Relaxed structures: LaVO4

In LaVO4, one V atom in 6 was replaced by K, Ca or Sr. All runs used one cell of 36 atoms, in which the atoms and the lattice relaxed.

K substituting for V in LaVO4 (I41/amd), 1 in 6, spin-polarized, relaxed in r2SCAN:
{"group": "I-4m2", "cell": {"a": 7.604, "c": 20.068}, "sites": [["K", "2c", 0, 0.5, 0.25], ["La", "2a", 0, 0, 0], ["La", "2d", 0, 0.5, 0.75], ["La", "4e", 0, 0, 0.3321], ["La", "4f", 0, 0.5, 0.0705], ["O", "8i", 0, 0.1722, 0.1091], ["O", "8i", 0, 0.1732, 0.7796], ["O", "8i", 0, 0.1746, 0.4464], ["O", "8i", 0, 0.3043, 0.3378], ["O", "8i", 0, 0.3244, 0.9657], ["O", "8i", 0, 0.326, 0.6425], ["V", "2b", 0, 0, 0.5], ["V", "4e", 0, 0, 0.1641], ["V", "4f", 0, 0.5, 0.5887]]}

K substituting for V in LaVO4 (I41/amd), 1 in 6, spin-polarized, relaxed in PBEsol:
{"group": "I-4m2", "cell": {"a": 7.542, "c": 19.927}, "sites": [["K", "2c", 0, 0.5, 0.25], ["La", "2a", 0, 0, 0], ["La", "2d", 0, 0.5, 0.75], ["La", "4e", 0, 0, 0.3309], ["La", "4f", 0, 0.5, 0.0716], ["O", "8i", 0, 0.1731, 0.1085], ["O", "8i", 0, 0.1743, 0.7793], ["O", "8i", 0, 0.1767, 0.4467], ["O", "8i", 0, 0.3014, 0.3393], ["O", "8i", 0, 0.3233, 0.9667], ["O", "8i", 0, 0.3251, 0.6427], ["V", "2b", 0, 0, 0.5], ["V", "4e", 0, 0, 0.1639], ["V", "4f", 0, 0.5, 0.5883]]}

K substituting for V in LaVO4 (I41/amd), 1 in 6, spin-polarized, relaxed in r2SCAN+D3(BJ):
{"group": "I-4m2", "cell": {"a": 7.571, "c": 20.044}, "sites": [["K", "2c", 0, 0.5, 0.25], ["La", "2a", 0, 0, 0], ["La", "2d", 0, 0.5, 0.75], ["La", "4e", 0, 0, 0.3319], ["La", "4f", 0, 0.5, 0.0704], ["O", "8i", 0, 0.1728, 0.1091], ["O", "8i", 0, 0.1737, 0.7796], ["O", "8i", 0, 0.175, 0.4463], ["O", "8i", 0, 0.3048, 0.3376], ["O", "8i", 0, 0.3237, 0.9656], ["O", "8i", 0, 0.3254, 0.6425], ["V", "2b", 0, 0, 0.5], ["V", "4e", 0, 0, 0.164], ["V", "4f", 0, 0.5, 0.5887]]}

K substituting for V in LaVO4 (I41/amd), 1 in 6, spin-polarized, relaxed in HSE06:
{"group": "I-4m2", "cell": {"a": 7.62, "c": 19.961}, "sites": [["K", "2c", 0, 0.5, 0.25], ["La", "2a", 0, 0, 0], ["La", "2d", 0, 0.5, 0.75], ["La", "4e", 0, 0, 0.3328], ["La", "4f", 0, 0.5, 0.0703], ["O", "8i", 0, 0.1705, 0.1093], ["O", "8i", 0, 0.1716, 0.7796], ["O", "8i", 0, 0.1732, 0.4465], ["O", "8i", 0, 0.3039, 0.3376], ["O", "8i", 0, 0.3263, 0.9657], ["O", "8i", 0, 0.3277, 0.6424], ["V", "2b", 0, 0, 0.5], ["V", "4e", 0, 0, 0.1643], ["V", "4f", 0, 0.5, 0.5887]]}

Sr substituting for V in LaVO4 (I41/amd), 1 in 6, spin-polarized, relaxed in r2SCAN:
36
Lattice="0.1288 7.4974 0.157 7.4983 0.1288 0.1566 3.4704 -3.8992 -10.0005" pbc="T T T"
V 7.292 -0.038 -9.819
O 8.452 3.681 -9.293
O 5.808 3.819 -8.972
O 5.993 -0.054 -8.711
O 8.613 -0.062 -8.732
La 3.553 -0.321 -8.343
O 3.229 1.943 -8.135
V 7.259 3.772 -8.07
O 3.331 -2.727 -7.919
O 7.344 -2.416 -7.148
O 7.156 2.448 -6.96
La 7.356 -0.021 -6.511
Sr 4.455 2.882 -6.512
O 4.887 0.18 -6.064
O 2.252 -0.138 -6.032
O 2.567 3.879 -5.26
V 3.563 0.077 -4.953
O 5.393 4.105 -4.887
La 7.659 3.781 -4.68
O 7.397 -1.279 -4.291
O 7.39 1.341 -4.312
O 3.515 1.528 -4.05
O 3.655 -1.116 -3.73
V 7.373 0.043 -3.204
La 3.88 3.974 -3.1
O 1.452 3.595 -2.691
O 6.281 3.716 -2.455
O 1.182 -0.059 -2.238
O 6.001 0.072 -2.165
La 3.57 0.167 -1.59
V 7.634 3.73 -1.433
O 3.795 2.555 -0.941
O 3.793 5.233 -0.858
O 7.649 5.082 -0.412
O 7.638 2.414 -0.332
La 7.389 7.482 0.236

Sr substituting for V in LaVO4 (I41/amd), 1 in 6, spin-polarized, relaxed in PBEsol:
36
Lattice="0.0047 7.4359 0.2032 7.4359 0.0047 0.203 3.4425 -3.9889 -9.8505" pbc="T T T"
V 7.151 -0.24 -9.629
O 8.284 3.503 -9.1
O 5.64 3.588 -8.8
O 8.468 -0.261 -8.536
O 5.847 -0.237 -8.532
La 3.417 -0.53 -8.134
O 3.137 1.736 -8.014
V 7.085 3.598 -7.893
O 3.08 -2.904 -7.595
O 7.237 -2.52 -7.02
O 7.033 2.284 -6.774
La 7.226 -0.155 -6.365
Sr 4.368 2.703 -6.365
O 4.788 0.039 -5.956
O 2.156 -0.17 -5.914
O 2.541 3.986 -5.337
V 3.473 -0.013 -4.838
O 5.336 3.935 -4.716
La 7.602 3.653 -4.597
O 7.333 -1.397 -4.195
O 7.308 1.224 -4.199
O 3.483 1.432 -3.93
O 3.569 -1.212 -3.631
V 7.312 -0.08 -3.102
La 3.786 3.853 -3.035
O 1.384 3.553 -2.671
O 6.16 3.539 -2.35
O 1.173 -0.056 -2.169
O 5.944 -0.07 -2.065
La 3.54 0.085 -1.542
V 7.512 3.551 -1.339
O 3.68 2.451 -0.914
O 3.699 5.116 -0.816
O 7.524 4.904 -0.328
O 7.505 2.244 -0.209
La 7.212 7.278 0.358

Sr substituting for V in LaVO4 (I41/amd), 1 in 6, spin-polarized, relaxed in r2SCAN+D3(BJ):
36
Lattice="0.15 7.4629 0.1586 7.4613 0.15 0.1604 3.4362 -3.8736 -9.9766" pbc="T T T"
V 7.259 -0.011 -9.794
O 8.406 3.678 -9.274
O 5.765 3.819 -8.938
O 5.963 -0.027 -8.685
O 8.581 -0.037 -8.711
La 3.541 -0.327 -8.315
O 3.181 1.934 -8.094
V 7.222 3.771 -8.047
O 3.259 -2.712 -7.894
O 7.297 -2.383 -7.133
O 7.125 2.449 -6.936
La 7.324 -0.007 -6.493
Sr 4.434 2.877 -6.493
O 4.867 0.191 -6.051
O 2.239 -0.14 -6.013
O 2.563 3.916 -5.254
V 3.546 0.09 -4.939
O 5.381 4.124 -4.89
La 7.64 3.777 -4.672
O 7.35 -1.265 -4.275
O 7.347 1.353 -4.3
O 3.494 1.547 -4.05
O 3.642 -1.093 -3.712
V 7.327 0.057 -3.192
La 3.88 3.974 -3.096
O 1.468 3.567 -2.687
O 6.265 3.707 -2.444
O 1.172 -0.067 -2.231
O 5.959 0.091 -2.153
La 3.539 0.189 -1.584
V 7.616 3.724 -1.424
O 3.792 2.557 -0.938
O 3.791 5.232 -0.855
O 7.633 5.075 -0.4
O 7.627 2.409 -0.323
La 7.365 7.461 0.245
